Relaxed structures: MgBeZn2O4

In MgBeZn2O4, every Be atom was replaced by Sr or Cd. Each began in the structure of MgBeZn2O4, and the atoms and the lattice relaxed within its symmetry.

MgBeZn2O4 (I-42m), relaxed in vdW-DF3-opt2 (Quantum ESPRESSO):
{"group": "I-42m", "cell": {"a": 4.411, "c": 8.628}, "sites": [["Be", "2b", 0, 0, 0.5], ["Mg", "2a", 0, 0, 0], ["O", "8i", 0.2211, 0.2211, 0.6106], ["Zn", "4d", 0, 0.5, 0.25]]}

MgSrZn2O4 (I-42m), relaxed in PBEsol (Quantum ESPRESSO):
{"group": "I-42m", "cell": {"a": 5.31, "c": 7.139}, "sites": [["Mg", "2a", 0, 0, 0], ["O", "8i", 0.2133, 0.2133, 0.1583], ["Sr", "2b", 0, 0, 0.5], ["Zn", "4d", 0, 0.5, 0.25]]}

MgCdZn2O4 (I-42m), relaxed in vdW-DF3-opt2 (Quantum ESPRESSO):
{"group": "I-42m", "cell": {"a": 4.737, "c": 9.263}, "sites": [["Cd", "2b", 0, 0, 0.5], ["Mg", "2a", 0, 0, 0], ["O", "8i", 0.2289, 0.2289, 0.1332], ["Zn", "4d", 0, 0.5, 0.25]]}
